Relaxed structures: CrN2

In CrN2, every N atom was replaced by P or As. Each began in the structure of CrN2, and the atoms and the lattice relaxed within its symmetry.

CrN2 (P-6m2), relaxed in BEEF-vdW (VASP):
{"group": "P-6m2", "cell": {"a": 2.732, "c": 3.712}, "sites": [["Cr", "1a", 0, 0, 0], ["N", "2h", "1/3", "2/3", 0.3184]]}

CrN2 (P-6m2), relaxed in WC (Quantum ESPRESSO):
{"group": "P-6m2", "cell": {"a": 2.691, "c": 3.69}, "sites": [["Cr", "1a", 0, 0, 0], ["N", "2h", "1/3", "2/3", 0.3166]]}

CrN2 (P-6m2), relaxed in MS2 (VASP):
{"group": "P-6m2", "cell": {"a": 2.711, "c": 3.685}, "sites": [["Cr", "1a", 0, 0, 0], ["N", "2h", "1/3", "2/3", 0.3162]]}

CrP2 (P-6m2), relaxed in BEEF-vdW (VASP):
{"group": "P-6m2", "cell": {"a": 3.199, "c": 4.915}, "sites": [["Cr", "1a", 0, 0, 0], ["P", "2h", "1/3", "2/3", 0.2778]]}

CrP2 (P-6m2), relaxed in WC (Quantum ESPRESSO):
{"group": "P-6m2", "cell": {"a": 3.149, "c": 4.913}, "sites": [["Cr", "1a", 0, 0, 0], ["P", "2h", "1/3", "2/3", 0.2781]]}

CrP2 (P-6m2), relaxed in MS2 (VASP):
{"group": "P-6m2", "cell": {"a": 3.174, "c": 4.881}, "sites": [["Cr", "1a", 0, 0, 0], ["P", "2h", "1/3", "2/3", 0.2787]]}

CrAs2 (P-6m2), relaxed in BEEF-vdW (VASP):
{"group": "P-6m2", "cell": {"a": 3.37, "c": 5.391}, "sites": [["As", "2h", "1/3", "2/3", 0.2681], ["Cr", "1a", 0, 0, 0]]}

CrAs2 (P-6m2), relaxed in WC (Quantum ESPRESSO):
{"group": "P-6m2", "cell": {"a": 3.309, "c": 5.336}, "sites": [["As", "2h", "1/3", "2/3", 0.27], ["Cr", "1a", 0, 0, 0]]}

CrAs2 (P-6m2), relaxed in MS2 (VASP):
{"group": "P-6m2", "cell": {"a": 3.293, "c": 5.302}, "sites": [["As", "2h", "1/3", "2/3", 0.2709], ["Cr", "1a", 0, 0, 0]]}
